Na3ScIn2S6 (C2/m)

This crystal was modelled from NaInS2 (R-3m) by replacing 33.3% of the In by Sc in an ordered pattern.

Structure relaxed by PBEsol in the program VASP. Also run on that structure: the hybrid HSE06 (VASP).

Computing times, on virtual CPUs of a shared Intel Xeon server
Method | k-points | One run
PBEsol (VASP) | 5×5×4 | 4.2 min on 1 CPU
revTPSS (VASP) | 5×5×4 | 5.3 min on 2 CPUs
HSE06 (VASP) | 3×3×2 | 2.7 min on 8 CPUs
One run is the wall time to compute the 12-atom cell from scratch, at fixed geometry with those k-points, plus any analysis of its bands, orbitals and charges, which differs between methods.

The formation energy's elemental references include the S8 molecule. The thermal expansion is from quasi-harmonic theory to first order, for the perfect crystal. Against 85 measured crystals, PBEsol's mean coefficient was typically 8% off in insulators and 12% in metals, mostly too low, and one time in ten a quarter off or more. The phonons were computed in supercells, with k-meshes of their own. The learned potential's expansion is only a rough guide: typically 10% off PBEsol's, and at times a third or more.

Property | Method and value
Band gap (eV) | PBEsol gives 1.78, HSE06 gives 2.92
Formation energy (eV/atom) | PBEsol gives −1.179
Volume per atom (Å³) | PBEsol gives 20.45
Mean linear thermal expansion coefficient at 300 K (10⁻⁶/K) | PBEsol gives 17.5

In PBEsol the gap is nearly direct in this ordered cell; the valence edge is mainly S p; the conduction edge is mainly Sc d and In s.

At 0 K, PBEsol finds no imaginary vibration at the zone centre. Its PBEsol energy of mixing from NaInS2 and NaScS2 in the R-3m structure is +22 meV/atom.

data_Na3ScIn2S6
_symmetry_space_group_name_H-M 'C2/m'
_symmetry_Int_Tables_number 12
_cell_length_a 6.545
_cell_length_b 11.337
_cell_length_c 6.966
_cell_angle_alpha 90
_cell_angle_beta 108.25
_cell_angle_gamma 90
loop_
_atom_site_label
_atom_site_fract_x
_atom_site_fract_y
_atom_site_fract_z
Na1 0 0.5 0.5
Na2 0 0.1688 0.5
S1 0.7437 0 0.2198
S2 0.2379 0.1649 0.2194
Sc1 0 0 0
In1 0 0.3336 0